Relaxed structures: VNbCSn

Films of VNbCSn with (11-20) faces were cut to different thicknesses. Each has the bulk's composition, and bare surfaces. Indices refer to the conventional cell of the ordered crystal (P-6m2). The in-plane lattice was held at the bulk's, and all atoms relaxed.

VNbCSn (P-6m2), relaxed in PBEsol:
{"group": "P-6m2", "cell": {"a": 3.146, "c": 13.372}, "sites": [["C", "2i", "2/3", "1/3", 0.2344], ["Nb", "2g", 0, 0, 0.3249], ["Sn", "1a", 0, 0, 0], ["Sn", "1d", "1/3", "2/3", 0.5], ["V", "2h", "1/3", "2/3", 0.1639]]}

VNbCSn (P-6m2), relaxed in r2SCAN+D3(BJ)-ATM:
{"group": "P-6m2", "cell": {"a": 3.162, "c": 13.394}, "sites": [["C", "2i", "2/3", "1/3", 0.2341], ["Nb", "2g", 0, 0, 0.325], ["Sn", "1a", 0, 0, 0], ["Sn", "1d", "1/3", "2/3", 0.5], ["V", "2h", "1/3", "2/3", 0.164]]}

The (11-20) surface of VNbCSn (P-6m2), 4.7 Å film, relaxed in r2SCAN:
24
Lattice="13.432 0 0 0 5.4959 0 0 0 16.1456" pbc="T T F"
Sn 6.716 1.193 6.077
Sn 0 2.4 6.543
Nb 4.418 2.921 6.507
Nb 9.014 2.921 6.507
C 3.351 4.632 6.596
C 10.081 4.632 6.596
V 2.276 0.77 6.97
V 11.156 0.77 6.97
Nb 4.669 0.049 8.073
Nb 8.763 0.049 8.073
C 3.448 1.926 8.073
C 9.984 1.926 8.073
Sn 6.716 3.534 8.073
V 2.322 3.687 8.073
V 11.11 3.687 8.073
Sn 0 5.118 8.073
V 2.276 0.77 9.175
V 11.156 0.77 9.175
Sn 0 2.4 9.602
Nb 4.418 2.921 9.639
Nb 9.014 2.921 9.639
C 3.351 4.632 9.55
C 10.081 4.632 9.55
Sn 6.716 1.193 10.069

The (11-20) surface of VNbCSn (P-6m2), 4.7 Å film, relaxed in PBEsol:
24
Lattice="13.372 0 0 0 5.4483 0 0 0 16.1456" pbc="T T F"
Sn 6.686 1.129 6.147
Nb 4.407 2.886 6.519
Nb 8.965 2.886 6.519
Sn 0 2.412 6.551
C 3.331 4.589 6.601
C 10.041 4.589 6.601
V 2.253 0.773 6.969
V 11.119 0.773 6.969
Nb 4.625 0.054 8.073
Nb 8.747 0.054 8.073
C 3.427 1.915 8.073
C 9.945 1.915 8.073
Sn 6.686 3.529 8.073
V 2.311 3.653 8.073
V 11.061 3.653 8.073
Sn 0 5.086 8.073
V 2.253 0.773 9.177
V 11.119 0.773 9.177
C 3.331 4.589 9.545
C 10.041 4.589 9.545
Sn 0 2.412 9.594
Nb 4.407 2.886 9.627
Nb 8.965 2.886 9.627
Sn 6.686 1.129 9.998

The (11-20) surface of VNbCSn (P-6m2), 6.3 Å film, relaxed in r2SCAN:
32
Lattice="13.432 0 0 0 5.4959 0 0 0 17.7185" pbc="T T F"
Sn 6.716 1.18 6.111
Sn 0 2.477 6.434
Nb 4.242 2.798 6.502
Nb 9.19 2.798 6.502
C 3.215 4.597 6.604
C 10.217 4.597 6.604
V 2.307 0.821 6.758
V 11.125 0.821 6.758
Sn 6.716 3.667 7.755
Sn 0 5.327 7.946
Nb 4.524 0.035 8.05
Nb 8.908 0.035 8.05
C 3.296 1.884 8.131
C 10.136 1.884 8.131
V 2.251 3.691 8.151
V 11.181 3.691 8.151
V 2.251 0.943 9.568
V 11.181 0.943 9.568
C 3.296 4.632 9.588
C 10.136 4.632 9.588
Nb 4.524 2.783 9.669
Nb 8.908 2.783 9.669
Sn 0 2.579 9.772
Sn 6.716 0.919 9.964
V 2.307 3.569 10.961
V 11.125 3.569 10.961
C 3.215 1.849 11.115
C 10.217 1.849 11.115
Nb 4.242 0.05 11.216
Nb 9.19 0.05 11.216
Sn 0 5.225 11.284
Sn 6.716 3.928 11.608

The (11-20) surface of VNbCSn (P-6m2), 6.3 Å film, relaxed in PBEsol:
32
Lattice="13.372 0 0 0 5.4483 0 0 0 17.7185" pbc="T T F"
Sn 6.686 1.117 6.22
Sn 0 2.501 6.443
Nb 4.236 2.782 6.543
Nb 9.136 2.782 6.543
C 3.184 4.559 6.611
C 10.188 4.559 6.611
V 2.266 0.817 6.753
V 11.105 0.817 6.753
Sn 6.686 3.654 7.794
Sn 0 5.309 7.965
Nb 4.472 0.028 8.071
Nb 8.9 0.028 8.071
C 3.247 1.853 8.128
C 10.125 1.853 8.128
V 2.214 3.647 8.149
V 11.158 3.647 8.149
V 2.214 0.923 9.57
V 11.158 0.923 9.57
Nb 4.472 2.752 9.647
Nb 8.9 2.752 9.647
C 3.247 4.577 9.591
C 10.125 4.577 9.591
Sn 0 2.585 9.753
Sn 6.686 0.93 9.925
V 2.266 3.541 10.965
V 11.105 3.541 10.965
C 3.184 1.835 11.107
C 10.188 1.835 11.107
Nb 4.236 0.058 11.175
Nb 9.136 0.058 11.175
Sn 0 5.225 11.275
Sn 6.686 3.842 11.498

The (11-20) surface of VNbCSn (P-6m2), 7.9 Å film, relaxed in r2SCAN:
40
Lattice="13.432 0 0 0 5.4959 0 0 0 19.2913" pbc="T T F"
Sn 6.716 1.171 6.123
Sn 0 2.47 6.329
Nb 4.216 2.803 6.529
Nb 9.216 2.803 6.529
C 3.157 4.577 6.596
C 10.275 4.577 6.596
V 2.272 0.809 6.733
V 11.16 0.809 6.733
Sn 6.716 3.685 7.759
Nb 4.481 0.031 8.017
Nb 8.951 0.031 8.017
Sn 0 5.384 7.983
C 3.209 1.862 8.128
C 10.223 1.862 8.128
V 2.196 3.693 8.145
V 11.236 3.693 8.145
V 2.292 0.908 9.646
V 11.14 0.908 9.646
Sn 6.716 1.004 9.646
Sn 0 2.614 9.646
Nb 4.422 2.786 9.646
Nb 9.01 2.786 9.646
C 3.27 4.62 9.646
C 10.162 4.62 9.646
V 2.196 3.693 11.146
V 11.236 3.693 11.146
C 3.209 1.862 11.163
C 10.223 1.862 11.163
Nb 4.481 0.031 11.275
Nb 8.951 0.031 11.275
Sn 0 5.384 11.308
Sn 6.716 3.685 11.533
V 2.272 0.809 12.559
V 11.16 0.809 12.559
C 3.157 4.577 12.695
C 10.275 4.577 12.695
Nb 4.216 2.803 12.762
Nb 9.216 2.803 12.762
Sn 0 2.47 12.963
Sn 6.716 1.171 13.168

The (11-20) surface of VNbCSn (P-6m2), 7.9 Å film, relaxed in PBEsol:
40
Lattice="13.372 0 0 0 5.4483 0 0 0 19.2913" pbc="T T F"
Sn 6.686 1.111 6.204
Sn 0 2.501 6.381
Nb 4.218 2.791 6.568
Nb 9.154 2.791 6.568
C 3.139 4.543 6.615
C 10.233 4.543 6.615
V 2.233 0.8 6.762
V 11.139 0.8 6.762
Sn 6.686 3.655 7.793
Nb 4.452 0.025 8.047
Nb 8.92 0.025 8.047
Sn 0 5.337 8
C 3.194 1.841 8.134
C 10.178 1.841 8.134
V 2.182 3.654 8.162
V 11.19 3.654 8.162
V 2.261 0.9 9.646
V 11.111 0.9 9.646
Sn 6.686 0.99 9.646
Sn 0 2.601 9.646
Nb 4.405 2.759 9.646
Nb 8.967 2.759 9.646
C 3.249 4.577 9.646
C 10.123 4.577 9.646
V 2.182 3.654 11.13
V 11.19 3.654 11.13
Nb 4.452 0.025 11.245
Nb 8.92 0.025 11.245
C 3.194 1.841 11.157
C 10.178 1.841 11.157
Sn 0 5.337 11.292
Sn 6.686 3.655 11.499
V 2.233 0.8 12.529
V 11.139 0.8 12.529
Nb 4.218 2.791 12.724
Nb 9.154 2.791 12.724
C 3.139 4.543 12.676
C 10.233 4.543 12.676
Sn 0 2.501 12.91
Sn 6.686 1.111 13.087

The (11-20) surface of VNbCSn (P-6m2), 7.9 Å film, relaxed in r2SCAN+D3(BJ)-ATM:
40
Lattice="13.3933 0 0 0 5.4764 0 0 0 19.2913" pbc="T T F"
Sn 6.697 1.156 6.128
Sn 0 2.478 6.34
Nb 4.207 2.792 6.531
Nb 9.186 2.792 6.531
C 3.145 4.562 6.6
C 10.248 4.562 6.6
V 2.258 0.809 6.738
V 11.136 0.809 6.738
Sn 6.697 3.664 7.769
Nb 4.471 0.03 8.02
Nb 8.922 0.03 8.02
Sn 0 5.371 7.997
C 3.2 1.855 8.131
C 10.193 1.855 8.131
V 2.185 3.677 8.149
V 11.208 3.677 8.149
V 2.28 0.904 9.646
V 11.113 0.904 9.646
Sn 6.697 0.99 9.646
Sn 0 2.61 9.646
Nb 4.414 2.776 9.646
Nb 8.979 2.776 9.646
C 3.26 4.603 9.646
C 10.133 4.603 9.646
V 2.185 3.677 11.143
V 11.208 3.677 11.143
C 3.2 1.855 11.161
C 10.193 1.855 11.161
Nb 4.471 0.03 11.271
Nb 8.922 0.03 11.271
Sn 0 5.371 11.294
Sn 6.697 3.664 11.522
V 2.258 0.809 12.554
V 11.136 0.809 12.554
C 3.145 4.562 12.691
C 10.248 4.562 12.691
Nb 4.207 2.792 12.761
Nb 9.186 2.792 12.761
Sn 0 2.478 12.951
Sn 6.697 1.156 13.163
